Relaxed structures: Mg3BN3

In Mg3BN3, every Mg atom was replaced by Zn or Cd. Each began in the structure of Mg3BN3, and the atoms and the lattice relaxed within its symmetry.

Zn3BN3 (P4/mmm), unstable to distortion according to a learned potential, relaxed in OFR2 (VASP):
{"group": "P4/mmm", "cell": {"a": 3.028, "c": 7.903}, "sites": [["B", "1b", 0, 0, 0.5], ["N", "1c", 0.5, 0.5, 0], ["N", "2g", 0, 0, 0.3281], ["Zn", "1a", 0, 0, 0], ["Zn", "2h", 0.5, 0.5, 0.2547]]}

Cd3BN3 (P4/mmm), unstable to distortion according to a learned potential, relaxed in LDA (GPAW):
{"group": "P4/mmm", "cell": {"a": 3.255, "c": 8.391}, "sites": [["B", "1b", 0, 0, 0.5], ["Cd", "1a", 0, 0, 0], ["Cd", "2h", 0.5, 0.5, 0.2675], ["N", "1c", 0.5, 0.5, 0], ["N", "2g", 0, 0, 0.3394]]}

Cd3BN3 (P4/mmm), unstable to distortion according to a learned potential, relaxed in r2SCAN (VASP):
{"group": "P4/mmm", "cell": {"a": 3.334, "c": 8.534}, "sites": [["B", "1b", 0, 0, 0.5], ["Cd", "1a", 0, 0, 0], ["Cd", "2h", 0.5, 0.5, 0.2681], ["N", "1c", 0.5, 0.5, 0], ["N", "2g", 0, 0, 0.3419]]}

Cd3BN3 (P4/mmm), unstable to distortion according to a learned potential, relaxed in OFR2 (VASP):
{"group": "P4/mmm", "cell": {"a": 3.319, "c": 8.509}, "sites": [["B", "1b", 0, 0, 0.5], ["Cd", "1a", 0, 0, 0], ["Cd", "2h", 0.5, 0.5, 0.2691], ["N", "1c", 0.5, 0.5, 0], ["N", "2g", 0, 0, 0.3396]]}

Cd3BN3 (P4/mmm), unstable to distortion according to a learned potential, relaxed in WC (SIESTA):
{"group": "P4/mmm", "cell": {"a": 3.316, "c": 8.484}, "sites": [["B", "1b", 0, 0, 0.5], ["Cd", "1a", 0, 0, 0], ["Cd", "2h", 0.5, 0.5, 0.2689], ["N", "1c", 0.5, 0.5, 0], ["N", "2g", 0, 0, 0.3375]]}
